Relaxed structures: ZrSnS3Se

Hydrostatic pressure was applied to ZrSnS3Se. The atoms and the lattice relaxed at each pressure.

ZrSnS3Se (P3m1), relaxed in PBE+D3(BJ) (GPAW):
{"group": "P3m1", "cell": {"a": 3.673, "c": 11.75}, "sites": [["S", "1a", 0, 0, 0.5043], ["S", "1b", "1/3", "2/3", 0.7445], ["S", "1c", "2/3", "1/3", 0.2535], ["Se", "1a", 0, 0, 0.0048], ["Sn", "1b", "1/3", "2/3", 0.3788], ["Zr", "1c", "2/3", "1/3", 0.8641]]}

ZrSnS3Se (P3m1), at 1.5 GPa, relaxed in PBE+D3(BJ) (GPAW):
{"group": "P3m1", "cell": {"a": 3.649, "c": 11.446}, "sites": [["S", "1a", 0, 0, 0.5076], ["S", "1b", "1/3", "2/3", 0.7409], ["S", "1c", "2/3", "1/3", 0.25], ["Se", "1a", 0, 0, 0.0087], ["Sn", "1b", "1/3", "2/3", 0.3786], ["Zr", "1c", "2/3", "1/3", 0.8641]]}

ZrSnS3Se (P3m1), at 3 GPa, relaxed in PBE+D3(BJ) (GPAW):
{"group": "P3m1", "cell": {"a": 3.626, "c": 11.248}, "sites": [["S", "1a", 0, 0, 0.5099], ["S", "1b", "1/3", "2/3", 0.7384], ["S", "1c", "2/3", "1/3", 0.2476], ["Se", "1a", 0, 0, 0.0115], ["Sn", "1b", "1/3", "2/3", 0.3785], ["Zr", "1c", "2/3", "1/3", 0.8641]]}

ZrSnS3Se (P3m1), at 4.5 GPa, relaxed in PBE+D3(BJ) (GPAW):
{"group": "P3m1", "cell": {"a": 3.605, "c": 11.102}, "sites": [["S", "1a", 0, 0, 0.5117], ["S", "1b", "1/3", "2/3", 0.7364], ["S", "1c", "2/3", "1/3", 0.2457], ["Se", "1a", 0, 0, 0.0136], ["Sn", "1b", "1/3", "2/3", 0.3784], ["Zr", "1c", "2/3", "1/3", 0.8641]]}

ZrSnS3Se (P3m1), at 6 GPa, relaxed in PBE+D3(BJ) (GPAW):
{"group": "P3m1", "cell": {"a": 3.585, "c": 10.985}, "sites": [["S", "1a", 0, 0, 0.5132], ["S", "1b", "1/3", "2/3", 0.7347], ["S", "1c", "2/3", "1/3", 0.2441], ["Se", "1a", 0, 0, 0.0154], ["Sn", "1b", "1/3", "2/3", 0.3784], ["Zr", "1c", "2/3", "1/3", 0.8641]]}
